Orthorhombic PtBi2 from first principles

The starting structure is a calculated one from the Alexandria database (agm003277935).

r2SCAN: meta-GGA DFT (our DFT code), gave the structure
PBEsol: plane-wave DFT (our DFT code), relaxed for itself
SevenNet-l3i5: machine-learned potential, relaxed for itself

Computing times, on virtual CPUs of a shared AMD EPYC server
Method | k-points | One run
r2SCAN (our DFT code) | 7×6×9 | 69 s on 1 CPU
r2SCAN (VASP) | 7×6×9 | not given
PBEsol (our DFT code) | 7×6×9 | 50 s on 1 CPU
v2-sregTM (VASP) | 7×6×9 | not given
r2SCAN+SOC (our DFT code) | 7×6×9 | 86 s on 2 CPUs
HSE06 (our DFT code) | 7×6×9 | 58 s on 8 CPUs
HISS+SOC (our DFT code) | 7×6×9 | 4 min on 16 CPUs
SevenNet-l3i5 | n/a | under 1 s on 1 CPU
One run is the wall time to compute the 6-atom cell from scratch, at fixed geometry with those k-points, plus any analysis of its bands, orbitals and charges, which differs between methods.

The density of states is a broadened average over interpolated bands, and can be 20% or more from the value at the Fermi level itself.

The crystal is orthorhombic (Pnnm). Its primitive cell in extended XYZ format, in Å:
6
Lattice="5.6348 0 0 0 6.8049 0 0 0 4.2028" pbc="T T T"
Pt 0 0 0
Pt 2.817 3.402 2.101
Bi 1.228 2.479 0
Bi 4.407 4.326 0
Bi 4.045 0.923 2.101
Bi 1.59 5.882 2.101

Property | r2SCAN | PBEsol | SevenNet-l3i5
Formation energy (eV/atom) | −0.275 | −0.245 | −0.259
Volume per atom (Å³) | 26.86 | 26.36 | 27.52
Bulk modulus (GPa) | n/a | 91 | 81
Density of states at E_F (states/eV per atom) | 0.36 | 0.38 | n/a
Shear modulus (GPa) | n/a | 30 | 14
Debye temperature from elasticity (K) | n/a | 171 | 121
Highest phonon at Γ (cm⁻¹) | n/a | 152 | 133

It has no band gap in r2SCAN, and the states at the Fermi level are mainly Bi p and Pt d. It has none in HSE06 or HISS+SOC either. With 9×7×12 k-points in place of 7×6×9, r2SCAN gives a density of states at E_F of 0.40 states/eV per atom.

A sample of this composition has been made, with a cell that fits Pa-3 (Correa et al., 2022).

At 0 K, PBEsol finds no imaginary vibration at the zone centre.